Relaxed structures: Hf6In2N

Films of Hf6In2N with (0001) faces were cut to different thicknesses. Each has the bulk's composition, and bare surfaces. Indices refer to the conventional cell of the ordered crystal (P-3m1). The in-plane lattice was held at the bulk's, and all atoms relaxed.

The (0001) surface of Hf6In2N (P-3m1), 5.1 Å film, relaxed in r2SCAN:
9
Lattice="6.2861 0 0 -3.1431 5.444 0 0 0 15.6042" pbc="T T F"
In 0 3.629 6.448
Hf 1.533 0.885 6.523
Hf 4.753 0.885 6.523
Hf 3.143 3.674 6.523
N 0 0 7.802
Hf 0 1.77 9.081
Hf -1.61 4.559 9.081
Hf 1.61 4.559 9.081
In 3.143 1.815 9.157

The (0001) surface of Hf6In2N (P-3m1), 5.1 Å film, relaxed in PBEsol:
9
Lattice="6.2305 0 0 -3.1153 5.3958 0 0 0 15.6042" pbc="T T F"
Hf 1.524 0.88 6.538
Hf 4.706 0.88 6.538
In 0 3.597 6.455
Hf 3.115 3.636 6.538
N 0 0 7.802
Hf 0 1.76 9.066
In 3.115 1.799 9.15
Hf -1.591 4.516 9.066
Hf 1.591 4.516 9.066

The (0001) surface of Hf6In2N (P-3m1), 10.2 Å film, relaxed in r2SCAN:
18
Lattice="6.2861 0 0 -3.1431 5.444 0 0 0 20.6964" pbc="T T F"
In 0 3.629 6.351
Hf 1.542 0.89 6.505
Hf 4.744 0.89 6.505
Hf 3.143 3.664 6.505
N 0 0 7.801
In 3.143 1.815 9.038
Hf 0 1.813 9.087
Hf -1.573 4.538 9.087
Hf 1.573 4.538 9.087
Hf 1.57 0.906 11.61
Hf 4.716 0.906 11.61
Hf 3.143 3.631 11.61
In 0 3.629 11.658
N 0 0 12.896
Hf 0 1.78 14.192
Hf -1.601 4.554 14.192
Hf 1.601 4.554 14.192
In 3.143 1.815 14.345

The (0001) surface of Hf6In2N (P-3m1), 10.2 Å film, relaxed in PBEsol:
18
Lattice="6.2305 0 0 -3.1153 5.3958 0 0 0 20.6964" pbc="T T F"
In 0 3.597 6.397
Hf 1.535 0.886 6.537
Hf 4.696 0.886 6.537
Hf 3.115 3.624 6.537
N 0 0 7.814
In 3.115 1.799 9.043
Hf 0 1.796 9.098
Hf -1.56 4.498 9.098
Hf 1.56 4.498 9.098
Hf 1.555 0.898 11.598
Hf 4.675 0.898 11.598
Hf 3.115 3.6 11.598
In 0 3.597 11.653
N 0 0 12.882
Hf 0 1.772 14.16
Hf -1.581 4.51 14.16
Hf 1.581 4.51 14.16
In 3.115 1.799 14.299

The (0001) surface of Hf6In2N (P-3m1), 15.3 Å film, relaxed in r2SCAN:
27
Lattice="6.2861 0 0 -3.1431 5.444 0 0 0 25.7886" pbc="T T F"
In 0 3.629 6.353
Hf 1.542 0.89 6.476
Hf 4.744 0.89 6.476
Hf 3.143 3.663 6.476
N 0 0 7.773
In 3.143 1.815 9.012
Hf 0 1.807 9.071
Hf -1.579 4.541 9.071
Hf 1.579 4.541 9.071
Hf 1.571 0.907 11.585
Hf 4.715 0.907 11.585
In 0 3.629 11.623
Hf 3.143 3.63 11.585
N 0 0 12.894
Hf 0 1.814 14.204
In 3.143 1.815 14.166
Hf -1.572 4.537 14.204
Hf 1.572 4.537 14.204
Hf 1.565 0.903 16.717
Hf 4.722 0.903 16.717
Hf 3.143 3.637 16.717
In 0 3.629 16.776
N 0 0 18.015
Hf 0 1.781 19.313
Hf -1.601 4.554 19.313
Hf 1.601 4.554 19.313
In 3.143 1.815 19.436

The (0001) surface of Hf6In2N (P-3m1), 15.3 Å film, relaxed in PBEsol:
27
Lattice="6.2305 0 0 -3.1153 5.3958 0 0 0 25.7886" pbc="T T F"
In 0 3.597 6.406
Hf 1.536 0.887 6.531
Hf 4.695 0.887 6.531
Hf 3.115 3.623 6.531
N 0 0 7.807
In 3.115 1.799 9.039
Hf 0 1.791 9.098
Hf -1.565 4.5 9.098
Hf 1.565 4.5 9.098
Hf 1.557 0.899 11.593
Hf 4.673 0.899 11.593
In 0 3.597 11.636
Hf 3.115 3.598 11.593
N 0 0 12.894
Hf 0 1.798 14.195
In 3.115 1.799 14.153
Hf -1.558 4.497 14.195
Hf 1.558 4.497 14.195
Hf 1.551 0.895 16.691
Hf 4.68 0.895 16.691
In 0 3.597 16.75
Hf 3.115 3.605 16.691
N 0 0 17.981
Hf 0 1.773 19.258
Hf -1.58 4.509 19.258
Hf 1.58 4.509 19.258
In 3.115 1.799 19.383

The (0001) surface of Hf6In2N (P-3m1), 20.4 Å film, relaxed in r2SCAN:
36
Lattice="6.2861 0 0 -3.1431 5.444 0 0 0 30.8808" pbc="T T F"
In 0 3.629 6.336
Hf 1.542 0.89 6.456
Hf 4.745 0.89 6.456
Hf 3.143 3.664 6.456
N 0 0 7.753
In 3.143 1.815 8.992
Hf 0 1.806 9.05
Hf -1.579 4.541 9.05
Hf 1.579 4.541 9.05
Hf 1.572 0.907 11.564
Hf 4.714 0.907 11.564
In 0 3.629 11.607
Hf 3.143 3.629 11.564
N 0 0 12.869
In 3.143 1.815 14.139
Hf 0 1.81 14.186
Hf -1.576 4.539 14.186
Hf 1.576 4.539 14.186
Hf 1.567 0.905 16.694
Hf 4.719 0.905 16.694
In 0 3.629 16.742
Hf 3.143 3.634 16.694
N 0 0 18.012
Hf 0 1.815 19.317
In 3.143 1.815 19.273
Hf -1.571 4.537 19.317
Hf 1.571 4.537 19.317
Hf 1.564 0.903 21.83
Hf 4.722 0.903 21.83
Hf 3.143 3.638 21.83
In 0 3.629 21.889
N 0 0 23.128
Hf 0 1.78 24.425
Hf -1.602 4.554 24.425
Hf 1.602 4.554 24.425
In 3.143 1.815 24.545

The (0001) surface of Hf6In2N (P-3m1), 20.4 Å film, relaxed in PBEsol:
36
Lattice="6.2305 0 0 -3.1153 5.3958 0 0 0 30.8808" pbc="T T F"
In 0 3.597 6.407
Hf 1.535 0.886 6.529
Hf 4.696 0.886 6.529
Hf 3.115 3.624 6.529
N 0 0 7.806
In 3.115 1.799 9.038
Hf 0 1.79 9.096
Hf -1.565 4.501 9.096
Hf 1.565 4.501 9.096
Hf 1.559 0.9 11.592
Hf 4.672 0.9 11.592
In 0 3.597 11.639
Hf 3.115 3.596 11.592
N 0 0 12.886
In 3.115 1.799 14.145
Hf 0 1.794 14.195
Hf -1.562 4.499 14.195
Hf 1.562 4.499 14.195
Hf 1.554 0.897 16.686
Hf 4.677 0.897 16.686
In 0 3.597 16.736
Hf 3.115 3.602 16.686
N 0 0 17.995
In 3.115 1.799 19.242
Hf 0 1.8 19.289
Hf -1.556 4.496 19.289
Hf 1.556 4.496 19.289
Hf 1.55 0.895 21.785
Hf 4.68 0.895 21.785
In 0 3.597 21.843
Hf 3.115 3.606 21.785
N 0 0 23.075
Hf 0 1.772 24.352
Hf -1.58 4.51 24.352
Hf 1.58 4.51 24.352
In 3.115 1.799 24.473
